Relaxed structures: Rh2CuAl

Films of Rh2CuAl with (110) faces were cut to different thicknesses. Each has the bulk's composition, and bare surfaces. The in-plane lattice was held at the bulk's, and all atoms relaxed.

Rh2CuAl (Fm-3m), relaxed in r2SCAN:
{"group": "Fm-3m", "cell": {"a": 5.919}, "sites": [["Al", "4b", 0, 0, 0.5], ["Cu", "4a", 0, 0, 0], ["Rh", "8c", 0.25, 0.25, 0.25]]}

Rh2CuAl (Fm-3m), relaxed in PBEsol:
{"group": "Fm-3m", "cell": {"a": 5.9}, "sites": [["Al", "4b", 0, 0, 0.5], ["Cu", "4a", 0, 0, 0], ["Rh", "8c", 0.25, 0.25, 0.25]]}

Rh2CuAl (Fm-3m), relaxed in r2SCAN+D3(BJ):
{"group": "Fm-3m", "cell": {"a": 5.888}, "sites": [["Al", "4b", 0, 0, 0.5], ["Cu", "4a", 0, 0, 0], ["Rh", "8c", 0.25, 0.25, 0.25]]}

The (110) surface of Rh2CuAl (Fm-3m), 4.2 Å film, relaxed in r2SCAN:
8
Lattice="4.1852 0 0 0 5.9187 0 0 0 15.0859" pbc="T T F"
Cu 2.093 2.959 6.399
Al 2.093 0 6.507
Rh 0 1.493 6.582
Rh 0 4.426 6.582
Rh 2.093 1.466 8.504
Rh 2.093 4.452 8.504
Al 0 2.959 8.579
Cu 0 0 8.687

The (110) surface of Rh2CuAl (Fm-3m), 4.2 Å film, relaxed in PBEsol:
8
Lattice="4.1721 0 0 0 5.9002 0 0 0 15.0859" pbc="T T F"
Cu 2.086 2.95 6.393
Al 2.086 0 6.47
Rh 0 1.497 6.602
Rh 0 4.403 6.602
Rh 2.086 1.453 8.484
Rh 2.086 4.447 8.484
Al 0 2.95 8.615
Cu 0 0 8.693

The (110) surface of Rh2CuAl (Fm-3m), 4.2 Å film, relaxed in r2SCAN+D3(BJ):
8
Lattice="4.1632 0 0 0 5.8876 0 0 0 15.0859" pbc="T T F"
Cu 2.082 2.944 6.391
Al 2.082 0 6.495
Rh 0 1.487 6.581
Rh 0 4.401 6.581
Rh 2.082 1.457 8.505
Rh 2.082 4.43 8.505
Al 0 2.944 8.591
Cu 0 0 8.695

The (110) surface of Rh2CuAl (Fm-3m), 6.3 Å film, relaxed in r2SCAN:
12
Lattice="4.1852 0 0 0 5.9187 0 0 0 17.1719" pbc="T T F"
Cu 2.093 2.959 6.39
Al 2.093 0 6.556
Rh 0 1.522 6.573
Rh 0 4.396 6.573
Cu 0 0 8.586
Rh 2.093 1.51 8.586
Al 0 2.959 8.586
Rh 2.093 4.409 8.586
Al 2.093 0 10.616
Rh 0 1.522 10.599
Rh 0 4.396 10.599
Cu 2.093 2.959 10.781

The (110) surface of Rh2CuAl (Fm-3m), 6.3 Å film, relaxed in PBEsol:
12
Lattice="4.1721 0 0 0 5.9002 0 0 0 17.1719" pbc="T T F"
Cu 2.086 2.95 6.401
Al 2.086 0 6.543
Rh 0 1.517 6.584
Rh 0 4.384 6.584
Cu 0 0 8.586
Rh 2.086 1.5 8.586
Al 0 2.95 8.586
Rh 2.086 4.4 8.586
Al 2.086 0 10.629
Rh 0 1.517 10.588
Rh 0 4.384 10.588
Cu 2.086 2.95 10.771

The (110) surface of Rh2CuAl (Fm-3m), 6.3 Å film, relaxed in r2SCAN+D3(BJ):
12
Lattice="4.1632 0 0 0 5.8876 0 0 0 17.1719" pbc="T T F"
Cu 2.082 2.944 6.387
Al 2.082 0 6.549
Rh 0 1.513 6.571
Rh 0 4.374 6.571
Cu 0 0 8.586
Rh 2.082 1.501 8.586
Al 0 2.944 8.586
Rh 2.082 4.387 8.586
Al 2.082 0 10.623
Rh 0 1.513 10.601
Rh 0 4.374 10.601
Cu 2.082 2.944 10.785

The (110) surface of Rh2CuAl (Fm-3m), 8.3 Å film, relaxed in r2SCAN:
16
Lattice="4.1852 0 0 0 5.9187 0 0 0 19.2578" pbc="T T F"
Cu 2.093 2.959 6.397
Al 2.093 0 6.539
Rh 0 1.532 6.567
Rh 0 4.387 6.567
Cu 0 0 8.556
Rh 2.093 1.501 8.59
Al 0 2.959 8.626
Rh 2.093 4.418 8.59
Al 2.093 0 10.632
Rh 0 1.459 10.668
Cu 2.093 2.959 10.702
Rh 0 4.46 10.668
Rh 2.093 1.427 12.691
Al 0 2.959 12.719
Rh 2.093 4.491 12.691
Cu 0 0 12.861

The (110) surface of Rh2CuAl (Fm-3m), 8.3 Å film, relaxed in PBEsol:
16
Lattice="4.1721 0 0 0 5.9002 0 0 0 19.2578" pbc="T T F"
Cu 2.086 2.95 6.397
Al 2.086 0 6.524
Rh 0 1.53 6.587
Rh 0 4.37 6.587
Cu 0 0 8.569
Rh 2.086 1.497 8.583
Al 0 2.95 8.644
Rh 2.086 4.403 8.583
Al 2.086 0 10.614
Rh 0 1.453 10.675
Cu 2.086 2.95 10.689
Rh 0 4.447 10.675
Rh 2.086 1.42 12.67
Al 0 2.95 12.734
Rh 2.086 4.48 12.67
Cu 0 0 12.861

The (110) surface of Rh2CuAl (Fm-3m), 8.3 Å film, relaxed in r2SCAN+D3(BJ):
16
Lattice="4.1632 0 0 0 5.8876 0 0 0 19.2578" pbc="T T F"
Cu 2.082 2.944 6.396
Al 2.082 0 6.534
Rh 0 1.522 6.569
Rh 0 4.365 6.569
Cu 0 0 8.56
Rh 2.082 1.493 8.591
Al 0 2.944 8.629
Rh 2.082 4.395 8.591
Al 2.082 0 10.629
Rh 0 1.451 10.667
Cu 2.082 2.944 10.698
Rh 0 4.436 10.667
Rh 2.082 1.422 12.689
Al 0 2.944 12.724
Rh 2.082 4.466 12.689
Cu 0 0 12.862

The (110) surface of Rh2CuAl (Fm-3m), 10.4 Å film, relaxed in r2SCAN:
20
Lattice="4.1852 0 0 0 5.9187 0 0 0 21.3437" pbc="T T F"
Cu 2.093 2.959 6.413
Al 2.093 0 6.537
Rh 0 1.527 6.557
Rh 0 4.392 6.557
Cu 0 0 8.561
Rh 2.093 1.491 8.588
Al 0 2.959 8.604
Rh 2.093 4.428 8.588
Al 2.093 0 10.672
Rh 0 1.469 10.672
Cu 2.093 2.959 10.672
Rh 0 4.449 10.672
Al 0 2.959 12.74
Cu 0 0 12.783
Rh 2.093 1.491 12.756
Rh 2.093 4.428 12.756
Al 2.093 0 14.807
Rh 0 1.527 14.787
Rh 0 4.392 14.787
Cu 2.093 2.959 14.931

The (110) surface of Rh2CuAl (Fm-3m), 10.4 Å film, relaxed in PBEsol:
20
Lattice="4.1721 0 0 0 5.9002 0 0 0 21.3437" pbc="T T F"
Cu 2.086 2.95 6.42
Al 2.086 0 6.527
Rh 0 1.525 6.578
Rh 0 4.375 6.578
Cu 0 0 8.57
Rh 2.086 1.485 8.589
Al 0 2.95 8.619
Rh 2.086 4.415 8.589
Al 2.086 0 10.672
Rh 0 1.463 10.672
Cu 2.086 2.95 10.672
Rh 0 4.437 10.672
Al 0 2.95 12.725
Cu 0 0 12.774
Rh 2.086 1.485 12.754
Rh 2.086 4.415 12.754
Al 2.086 0 14.816
Rh 0 1.525 14.766
Rh 0 4.375 14.766
Cu 2.086 2.95 14.923

The (110) surface of Rh2CuAl (Fm-3m), 10.4 Å film, relaxed in r2SCAN+D3(BJ):
20
Lattice="4.1632 0 0 0 5.8876 0 0 0 21.3437" pbc="T T F"
Cu 2.082 2.944 6.418
Al 2.082 0 6.538
Rh 0 1.517 6.562
Rh 0 4.371 6.562
Cu 0 0 8.568
Rh 2.082 1.483 8.594
Al 0 2.944 8.61
Rh 2.082 4.404 8.594
Al 2.082 0 10.672
Rh 0 1.462 10.672
Cu 2.082 2.944 10.672
Rh 0 4.426 10.672
Al 0 2.944 12.734
Cu 0 0 12.776
Rh 2.082 1.483 12.75
Rh 2.082 4.404 12.75
Al 2.082 0 14.806
Rh 0 1.517 14.781
Rh 0 4.371 14.781
Cu 2.082 2.944 14.926
